Computed properties of Nb2RuCu (Cmmm)

This crystal was derived from Ta2RuCu (Cmmm; itself made from TaRu by substitution) by replacing Ta by Nb.

The geometry is from r2SCAN (500 eV cutoff) under symmetry constraints. Values from the hybrid HSE06 follow a separate relaxation.

Computing times, on virtual CPUs of a shared AMD EPYC server
Method | k-points | One run
r2SCAN | 8×8×12 | 27 s on 1 CPU
r2SCAN+D3(BJ) | 8×8×12 | 18 s on 1 CPU
HSE06 | 7×7×10 | 33 s on 4 CPUs
One run is the wall time to compute the 4-atom cell from scratch, at fixed geometry with those k-points, plus any analysis of its bands, orbitals and charges, which differs between methods.

The plasma energy is the unscreened one, from the bands' slopes on the Fermi surface, which was sampled on a fine grid of its own, and not on the k-mesh. It is not the plasmon's energy, which is shifted by transitions between bands. Among metals that have been measured, Drude fits to optical data mostly come within 10% of such values for simple and noble metals. They are up to about 40% lower for transition metals and their compounds, and lower still for strongly correlated ones. The mean over directions is a root mean square. The product ρλ of resistivity and mean free path follows from the Fermi surface alone, which was sampled on a fine grid of its own, and not on the k-mesh. It assumes one mean free path λ for all electrons, and gives neither ρ nor λ by itself. The smaller it is, the less resistivity a thin film's or wire's surfaces add. As a guide to real films it is rough: among metals that have been measured, fits to resistivity against thickness match it for some, and are larger for most, at times tenfold. The mean over directions is a harmonic one. HSE06 tends to make a metal's bands too wide and its moments too large, so a GGA is often nearer to measurement.

data_Nb2RuCu
_symmetry_space_group_name_H-M 'Cmmm'
_symmetry_Int_Tables_number 65
_cell_length_a 5.554
_cell_length_b 7.374
_cell_length_c 2.996
_cell_angle_alpha 90
_cell_angle_beta 90
_cell_angle_gamma 90
loop_
_atom_site_label
_atom_site_fract_x
_atom_site_fract_y
_atom_site_fract_z
Cu1 0 0.5 0
Ru1 0 0 0
Nb1 0.25 0.25 0.5

Property | Method and value
Formation energy (eV/atom) | r2SCAN gives −0.076, HSE06 gives −0.099
Volume per atom (Å³) | r2SCAN gives 15.34, HSE06 gives 15.25
Drude plasma energy (mean over directions), in eV | r2SCAN gives 5.96
Resistivity times mean free path, ρλ (mean over directions), in 10⁻¹⁶ Ω m² | r2SCAN gives 7.94

It has no band gap in r2SCAN, and the states at the Fermi level are mainly Nb d and Ru d. It has none in HSE06 either.

At 0 K, PBEsol in a DFT program finds an imaginary vibration in a supercell of 180 atoms, which may only come from too few k-points, though HSE06 finds no imaginary vibration at the zone centre.